Relaxed structures: CdAs2O6

Films of CdAs2O6 with (11-20) faces were cut to different thicknesses. Each has the bulk's composition, and bare surfaces. The in-plane lattice was held at the bulk's, and all atoms relaxed.

The (11-20) surface of CdAs2O6 (P-31m), 7.3 Å film, relaxed in PBEsol (VASP):
27
Lattice="4.8888 0 0 0 8.4529 0 0 0 19.7131" pbc="T T F"
O 3.828 2.542 6.444
O 3.828 5.911 6.444
O 1.921 0 7.266
O 4.297 0 7.362
As 3.111 1.407 7.456
Cd 0.068 4.226 7.488
As 3.111 7.046 7.456
O 1.711 2.596 8.163
O 1.711 5.857 8.163
O 3.624 1.613 9.178
O 3.624 6.84 9.178
O 3.58 4.226 9.427
Cd 0 0 9.857
As 2.444 2.834 9.857
As 2.444 5.619 9.857
O 1.309 4.226 10.286
O 1.264 1.613 10.535
O 1.264 6.84 10.535
O 3.178 2.596 11.55
O 3.178 5.857 11.55
Cd 4.82 4.226 12.225
As 1.777 1.407 12.257
As 1.777 7.046 12.257
O 0.592 0 12.351
O 2.968 0 12.448
O 1.06 2.542 13.269
O 1.06 5.911 13.269

The (11-20) surface of CdAs2O6 (P-31m), 9.8 Å film, relaxed in PBEsol (VASP):
36
Lattice="4.8888 0 0 0 8.4529 0 0 0 22.1532" pbc="T T F"
O 3.883 2.567 6.43
O 3.883 5.886 6.43
O 2.037 0 7.278
O 4.419 0 7.263
As 3.243 1.384 7.435
As 3.243 7.069 7.435
Cd 0.143 4.226 7.483
O 1.76 2.541 8.171
O 1.76 5.912 8.171
O 3.762 1.614 9.148
O 3.762 6.839 9.148
O 3.621 4.226 9.352
As 2.509 2.805 9.804
As 2.509 5.648 9.804
Cd 0.055 0 10.108
O 1.402 4.226 10.268
O 1.497 1.547 10.685
O 1.497 6.906 10.685
O 3.392 2.68 11.468
O 3.392 5.773 11.468
O 3.487 0 11.885
Cd 4.834 4.226 12.046
As 2.38 1.422 12.349
As 2.38 7.031 12.349
O 1.268 0 12.801
O 1.127 2.613 13.005
O 1.127 5.84 13.005
O 3.129 1.685 13.982
O 3.129 6.768 13.982
Cd 4.745 0 14.67
As 1.645 2.843 14.718
As 1.645 5.61 14.718
O 0.47 4.226 14.891
O 2.852 4.226 14.875
O 1.006 1.659 15.723
O 1.006 6.794 15.723
